Relaxed structures: Rb2Ba3Cu2Sb2S10

In Rb2Ba3Cu2Sb2S10, one S atom in 20 (next to 1 Sb) was replaced by Cl or As. All runs used one cell of 38 atoms, in which the atoms and the lattice relaxed.

Rb2Ba3Cu2Sb2S10 (P-1), relaxed in HSE06:
{"group": "P-1", "cell": {"a": 7.413, "b": 8.862, "c": 9.328, "alpha": 67.0, "beta": 89.99, "gamma": 65.28}, "sites": [["Ba", "1a", 0, 0, 0], ["Ba", "2i", 0.1673, 0.6655, 0.5131], ["Cu", "2i", 0.2946, 0.0001, 0.5], ["Rb", "2i", 0.2916, 0.4169, 0.0693], ["S", "2i", 0.0786, 0.1288, 0.2628], ["S", "2i", 0.0875, 0.3365, 0.7783], ["S", "2i", 0.2074, 0.8711, 0.7372], ["S", "2i", 0.3826, 0.235, 0.4933], ["S", "2i", 0.424, 0.6635, 0.2216], ["Sb", "2i", 0.4309, 0.138, 0.7772]]}

Rb2Ba3Cu2Sb2S10 (P-1), relaxed in PBEsol:
{"group": "P-1", "cell": {"a": 7.258, "b": 8.685, "c": 9.199, "alpha": 113.49, "beta": 90.0, "gamma": 114.7}, "sites": [["Ba", "1a", 0, 0, 0], ["Ba", "2i", 0.1662, 0.3323, 0.511], ["Cu", "2i", 0.2943, 0, 0.5], ["Rb", "2i", 0.2896, 0.5791, 0.0637], ["S", "2i", 0.0815, 0.6586, 0.7785], ["S", "2i", 0.0845, 0.8724, 0.2616], ["S", "2i", 0.212, 0.1275, 0.7383], ["S", "2i", 0.3817, 0.7633, 0.4895], ["S", "2i", 0.4229, 0.3414, 0.2215], ["Sb", "2i", 0.4339, 0.8677, 0.7818]]}

Rb2Ba3Cu2Sb2S10 (P-1), relaxed in r2SCAN:
{"group": "P-1", "cell": {"a": 7.408, "b": 8.843, "c": 9.308, "alpha": 113.2, "beta": 90.0, "gamma": 114.76}, "sites": [["Ba", "1a", 0, 0, 0], ["Ba", "2i", 0.167, 0.334, 0.5119], ["Cu", "2i", 0.2908, 0, 0.5], ["Rb", "2i", 0.2908, 0.5817, 0.0693], ["S", "2i", 0.0806, 0.8708, 0.2637], ["S", "2i", 0.0868, 0.6622, 0.7792], ["S", "2i", 0.2098, 0.1292, 0.7363], ["S", "2i", 0.3845, 0.769, 0.4928], ["S", "2i", 0.4245, 0.3378, 0.2208], ["Sb", "2i", 0.432, 0.864, 0.7793]]}

Cl substituting for S (next to 1 Sb) in Rb2Ba3Cu2Sb2S10 (P-1), 1 in 20, spin-polarized, relaxed in HSE06:
38
Lattice="-8.0098 -3.733 0.0227 -3.9917 3.7775 -8.4265 4.0411 -7.468 -8.4008" pbc="T T T"
S -6.124 -5.459 -14.909
S -1.711 -5.221 -14.7
S -2.033 -2.511 -14.633
Ba -4.58 -3.549 -12.725
Cu -1.968 -1.433 -12.682
S -3.82 -7.558 -12.632
Cu -2.09 -6.006 -12.592
Ba 0.632 -3.662 -12.554
S -8.112 -3.63 -12.514
S -1.89 -4.77 -10.69
S -1.931 -2.648 -10.682
S -5.772 -5.609 -10.304
S 2.171 -5.519 -10.275
Sb -4.219 -7.462 -10.249
S -5.791 -1.747 -10.247
Sb -4.188 0.067 -10.238
Rb -8.4 -3.756 -8.987
Rb -0.359 -7.441 -8.949
Ba -3.997 -11.093 -8.361
Ba -3.975 -3.718 -8.428
Rb -7.699 -0.018 -7.882
Rb 0.463 -3.761 -7.799
Cl -2.006 -1.956 -6.636
Sb -3.796 -7.465 -6.482
S -2.226 -5.61 -6.534
S -10.186 -1.922 -6.541
Sb -4.104 0.377 -6.463
S -6.211 -4.77 -6.186
S -5.88 -2.678 -6.158
Ba -8.635 -3.703 -4.267
Cu -5.991 -5.901 -4.196
S 0.164 -3.715 -4.201
Cu -5.976 -1.529 -4.167
Ba -3.356 -3.682 -4.087
S -4.014 -0.153 -4.119
S -5.878 -4.776 -2.186
S -5.961 -2.66 -2.171
S -1.787 -1.89 -1.839

Cl substituting for S (next to 1 Sb) in Rb2Ba3Cu2Sb2S10 (P-1), 1 in 20, spin-polarized, relaxed in PBEsol:
38
Lattice="-7.8544 -3.6582 0.0706 -3.8546 3.6829 -8.2251 4.0102 -7.3122 -8.2654" pbc="T T T"
S -5.863 -5.389 -14.592
S -1.648 -5.094 -14.413
S -1.783 -2.323 -14.322
Ba -4.335 -3.529 -12.458
S -3.662 -7.396 -12.39
Cu -1.883 -5.939 -12.349
Ba 0.688 -3.578 -12.345
Cu -1.832 -1.355 -12.343
S -7.831 -3.532 -12.168
S -1.812 -4.717 -10.476
S -1.796 -2.549 -10.422
S -5.625 -5.469 -10.073
S 2.148 -5.44 -10.114
Sb -4.052 -7.32 -9.981
S -5.635 -1.775 -10.014
Sb -4.028 0.052 -9.928
Rb -0.289 -7.285 -8.73
Rb -8.148 -3.671 -8.706
Ba -3.886 -10.868 -8.175
Ba -3.838 -3.659 -8.233
Rb 0.47 -3.674 -7.716
Rb -7.529 -0.036 -7.714
Sb -3.716 -7.324 -6.371
S -2.073 -5.482 -6.401
S -9.946 -1.901 -6.361
Cl -1.938 -1.903 -6.445
Sb -4.026 0.302 -6.343
S -5.967 -4.742 -6.043
S -5.816 -2.592 -6.045
Cu -5.856 -5.796 -4.067
Ba -8.436 -3.658 -4.117
S 0.181 -3.617 -4.118
Cu -5.845 -1.533 -4.074
Ba -3.278 -3.673 -3.998
S -3.931 -0.168 -3.958
S -5.807 -4.73 -2.089
S -5.836 -2.584 -2.097
S -1.814 -1.841 -1.771

Cl substituting for S (next to 1 Sb) in Rb2Ba3Cu2Sb2S10 (P-1), 1 in 20, spin-polarized, relaxed in r2SCAN:
38
Lattice="-7.986 -3.7358 0.0377 -3.9619 3.7761 -8.3672 4.0495 -7.4835 -8.3682" pbc="T T T"
S -6.047 -5.47 -14.833
S -1.712 -5.272 -14.627
S -1.933 -2.394 -14.54
Ba -4.492 -3.578 -12.67
S -3.727 -7.563 -12.554
Cu -1.929 -1.434 -12.568
Cu -2.03 -6.001 -12.521
Ba 0.668 -3.657 -12.517
S -8.055 -3.605 -12.415
S -1.886 -4.773 -10.659
S -1.844 -2.613 -10.612
Sb -4.181 -7.485 -10.164
S -5.733 -5.619 -10.237
S 2.169 -5.54 -10.25
S -5.749 -1.771 -10.18
Sb -4.155 0.065 -10.119
Rb -0.332 -7.449 -8.924
Rb -8.325 -3.747 -8.897
Ba -3.944 -3.717 -8.364
Ba -3.987 -11.109 -8.305
Rb 0.464 -3.756 -7.783
Rb -7.705 -0.033 -7.834
Cl -1.976 -1.973 -6.566
Sb -3.767 -7.475 -6.46
S -2.16 -5.621 -6.519
S -10.163 -1.946 -6.492
Sb -4.12 0.348 -6.431
S -6.113 -4.822 -6.133
S -5.968 -2.675 -6.132
Ba -8.621 -3.746 -4.232
S 0.214 -3.704 -4.152
Cu -5.964 -5.888 -4.144
Ba -3.337 -3.734 -4.067
Cu -5.964 -1.598 -4.148
S -4.04 -0.181 -4.069
S -5.879 -4.81 -2.154
S -5.923 -2.665 -2.16
S -1.813 -1.908 -1.805

Cl substituting for S (next to 1 Sb) in Rb2Ba3Cu2Sb2S10 (P-1), 1 in 20, spin-polarized, relaxed in HISS:
38
Lattice="-7.9689 -3.7094 0.0373 -3.9679 3.7793 -8.4049 4.0405 -7.4311 -8.3723" pbc="T T T"
S -6.074 -5.403 -14.857
S -1.662 -5.185 -14.634
S -2.036 -2.482 -14.603
Ba -4.559 -3.499 -12.67
S -3.792 -7.511 -12.566
Cu -1.932 -1.411 -12.646
Cu -2.097 -5.945 -12.529
S -8.043 -3.588 -12.491
Ba 0.663 -3.646 -12.516
S -1.838 -4.722 -10.631
S -1.913 -2.623 -10.649
S -5.72 -5.568 -10.259
Sb -4.181 -7.411 -10.2
S 2.183 -5.482 -10.236
S -5.76 -1.71 -10.2
Sb -4.165 0.087 -10.197
Rb -8.34 -3.714 -8.951
Rb -0.332 -7.398 -8.924
Ba -3.943 -3.669 -8.389
Ba -3.951 -11.034 -8.322
Rb -7.664 0.01 -7.85
Rb 0.462 -3.727 -7.793
Cl -1.973 -1.946 -6.602
Sb -3.749 -7.417 -6.463
S -2.198 -5.576 -6.516
S -10.127 -1.902 -6.521
Sb -4.079 0.393 -6.454
S -6.154 -4.745 -6.155
S -5.877 -2.667 -6.135
Cu -5.952 -5.869 -4.161
Ba -8.594 -3.679 -4.249
S 0.166 -3.709 -4.165
Ba -3.327 -3.653 -4.074
Cu -5.942 -1.509 -4.147
S -3.975 -0.149 -4.131
S -5.836 -4.739 -2.158
S -5.923 -2.643 -2.154
S -1.772 -1.881 -1.822

As substituting for S (next to 1 Sb) in Rb2Ba3Cu2Sb2S10 (P-1), 1 in 20, spin-polarized, relaxed in HSE06:
38
Lattice="-8.0036 -3.6409 -0.0518 -4.0934 3.7444 -8.5556 4.0583 -7.498 -8.5334" pbc="T T T"
S -6.262 -5.472 -15.183
S -2.271 -2.667 -14.887
S -1.913 -4.747 -14.755
Ba -4.719 -3.562 -12.954
S -3.864 -7.525 -12.894
S -8.283 -3.545 -12.853
Cu -2.019 -1.526 -12.913
Cu -2.095 -5.93 -12.772
Ba 0.631 -3.896 -12.727
S -2.122 -2.69 -10.923
S -1.833 -4.78 -10.801
S -5.841 -5.628 -10.571
Sb -4.209 -7.42 -10.503
Sb -4.307 0.016 -10.424
S 2.219 -5.605 -10.34
S -5.907 -1.8 -10.348
Rb -8.527 -3.673 -9.415
Rb -0.373 -7.504 -9.15
Ba -4.047 -3.813 -8.653
Ba -12.047 0.075 -8.573
Rb 0.446 -3.799 -8.032
Rb -7.475 0.037 -7.767
S -10.084 -1.783 -6.765
Sb -3.78 -7.411 -6.676
S -2.229 -5.557 -6.685
As -2.128 -1.856 -6.661
Sb -3.764 0.116 -6.692
S -6.429 -4.585 -6.39
S -5.58 -2.664 -6.171
Cu -6.132 -5.868 -4.504
S 0.11 -3.829 -4.273
Ba -8.679 -3.554 -4.294
Cu -5.954 -1.409 -4.272
S -4.181 0.183 -4.27
Ba -3.365 -3.784 -4.048
S -6.038 -4.718 -2.437
S -5.942 -2.608 -2.286
S -1.818 -1.916 -1.852

As substituting for S (next to 1 Sb) in Rb2Ba3Cu2Sb2S10 (P-1), 1 in 20, spin-polarized, relaxed in PBEsol (doubtful):
38
Lattice="-7.8166 -3.5945 0.004 -3.9194 3.6515 -8.3451 4.0072 -7.37 -8.407" pbc="T T T"
S -5.957 -5.457 -14.845
S -2.03 -2.597 -14.566
S -1.833 -4.734 -14.496
S -3.693 -7.404 -12.658
Ba -4.486 -3.567 -12.65
Cu -1.881 -1.547 -12.592
Cu -1.958 -5.838 -12.544
Ba 0.678 -3.814 -12.494
S -8.007 -3.521 -12.512
S -1.764 -4.777 -10.581
S -1.913 -2.632 -10.634
S -5.659 -5.526 -10.321
Sb -4.005 -7.314 -10.234
S 2.186 -5.522 -10.149
S -5.684 -1.826 -10.106
Sb -4.068 -0.007 -10.144
Rb -8.221 -3.632 -9.068
Rb -0.293 -7.386 -8.927
Ba -3.868 -3.765 -8.44
Ba -11.691 0.015 -8.309
Rb 0.466 -3.739 -7.937
Rb -7.261 0.013 -7.641
Sb -3.678 -7.319 -6.57
Sb -3.59 0.053 -6.582
S -2.096 -5.47 -6.535
As -1.972 -1.908 -6.47
S -9.774 -1.723 -6.523
S -6.299 -4.556 -6.22
S -5.456 -2.605 -6.051
Cu -5.971 -5.768 -4.366
S 0.148 -3.763 -4.235
Cu -5.808 -1.421 -4.188
Ba -8.485 -3.499 -4.136
S -4.073 0.144 -4.13
Ba -3.249 -3.725 -3.971
S -5.877 -4.688 -2.34
S -5.795 -2.545 -2.212
S -1.798 -1.865 -1.806

As substituting for S (next to 1 Sb) in Rb2Ba3Cu2Sb2S10 (P-1), 1 in 20, spin-polarized, relaxed in r2SCAN:
38
Lattice="-7.9884 -3.6689 -0.0302 -4.0373 3.7167 -8.4811 4.0437 -7.4904 -8.4996" pbc="T T T"
S -6.19 -5.524 -15.094
S -2.162 -2.657 -14.757
S -1.986 -4.797 -14.691
Ba -4.649 -3.651 -12.856
S -3.806 -7.52 -12.813
Cu -1.987 -1.591 -12.775
Cu -2.048 -5.914 -12.718
Ba 0.632 -3.85 -12.654
S -8.231 -3.634 -12.724
S -1.983 -2.69 -10.804
S -1.855 -4.834 -10.746
S -5.824 -5.647 -10.466
Sb -4.184 -7.445 -10.41
S 2.203 -5.597 -10.303
S -5.841 -1.831 -10.299
Sb -4.231 -0.008 -10.336
Rb -8.428 -3.699 -9.276
Rb -0.358 -7.499 -9.11
Ba -4.011 -3.82 -8.573
Ba -4.011 3.683 -8.45
Rb 0.44 -3.804 -7.973
Rb -7.51 0.017 -7.774
S -10.068 -1.825 -6.67
Sb -3.755 0.07 -6.653
Sb -3.778 -7.433 -6.637
S -2.197 -5.588 -6.634
As -2.092 -1.872 -6.626
S -6.327 -4.679 -6.304
S -5.703 -2.639 -6.156
Cu -6.079 -5.853 -4.389
S 0.176 -3.8 -4.269
Ba -8.651 -3.592 -4.269
Cu -5.95 -1.49 -4.226
S -4.209 0.117 -4.215
Ba -3.35 -3.776 -4.058
S -5.971 -4.765 -2.366
S -5.914 -2.621 -2.253
S -1.819 -1.914 -1.857
